Relaxed structures: VMnB8

Films of VMnB8 with (110) faces were cut to different thicknesses. Each has the bulk's composition, and bare surfaces. Indices refer to the conventional cell of the ordered crystal (P2/m). The in-plane lattice was held at the bulk's, and all atoms relaxed.

The (110) surface of VMnB8 (P2/m), 4.9 Å film, relaxed in PBE (VASP) (doubtful):
20
Lattice="5.4772 0 0 -0.0055 5.5445 0 0 0 16.578" pbc="T T F"
B 3.961 2.32 6.742
B 0.901 4.773 6.743
B 4.771 5.094 6.695
B 5.131 3.47 6.937
B 2.091 0.345 7.039
B 2.341 2.041 6.968
V 0.282 1.298 7.296
B 3.706 0.664 7.379
Mn 3.053 4.041 7.361
B 1.213 3.225 7.576
B 4.264 1.252 9.002
Mn 2.425 0.436 9.217
B 1.771 3.814 9.199
V 5.195 3.179 9.282
B 3.386 4.132 9.539
B 0.346 1.007 9.641
B 3.136 2.436 9.61
B 1.517 2.157 9.836
B 4.571 5.249 9.835
B 0.7 4.927 9.883

The (110) surface of VMnB8 (P2/m), 7.4 Å film, relaxed in PBE (VASP) (doubtful):
30
Lattice="5.4772 0 0 -0.0055 5.5445 0 0 0 19.0371" pbc="T T F"
B 3.678 2.506 6.643
B 4.512 5.234 6.652
B 2.094 2.233 6.844
B 0.656 4.971 6.856
V 0.013 1.507 7.049
Mn 2.752 4.279 7.204
B 3.467 0.853 7.381
B 4.773 3.64 7.353
B 1.78 0.583 7.537
B 0.996 3.378 7.545
B 4.481 1.134 8.971
B 3.712 3.929 8.984
B 0.73 0.869 9.13
B 2.009 3.667 9.135
Mn 2.741 0.213 9.519
V 0 2.985 9.519
B 3.469 2.303 9.902
B 4.748 5.1 9.907
B 1.765 2.041 10.053
B 0.996 4.836 10.067
B 4.481 2.591 11.492
B 3.697 5.387 11.5
B 0.705 2.329 11.684
B 2.01 5.117 11.656
Mn 2.725 1.691 11.833
V 5.464 4.462 11.988
B 4.821 0.999 12.181
B 3.383 3.736 12.193
B 0.966 0.735 12.385
B 1.799 3.463 12.394

The (110) surface of VMnB8 (P2/m), 9.8 Å film, relaxed in PBE (VASP) (doubtful):
40
Lattice="5.4772 0 0 -0.0055 5.5445 0 0 0 21.4961" pbc="T T F"
B 3.677 2.511 6.64
B 4.509 5.239 6.646
B 2.091 2.236 6.841
B 0.652 4.974 6.851
V 0.01 1.508 7.051
Mn 2.752 4.281 7.214
B 4.774 3.645 7.343
B 3.465 0.855 7.377
B 1.778 0.586 7.527
B 0.993 3.382 7.536
B 4.474 1.142 8.962
B 3.707 3.927 8.982
B 0.735 0.881 9.121
B 2.008 3.666 9.139
Mn 2.744 0.209 9.528
V 0 2.98 9.522
B 3.477 2.305 9.936
B 4.74 5.101 9.909
B 1.764 2.064 10.078
B 0.987 4.861 10.053
B 4.49 2.601 11.444
B 3.713 5.398 11.418
B 0.737 2.361 11.587
B 2 5.157 11.56
Mn 2.739 1.708 11.968
V 0 4.482 11.974
B 4.747 1.036 12.375
B 3.469 3.796 12.357
B 1.009 0.775 12.535
B 1.77 3.535 12.514
B 3.704 1.332 13.97
B 4.484 4.08 13.96
B 2.017 1.062 14.119
B 0.703 3.817 14.153
Mn 2.725 3.181 14.282
V 5.473 0.41 14.446
B 4.825 2.488 14.645
B 3.386 5.226 14.656
B 0.968 2.223 14.85
B 1.8 4.951 14.856
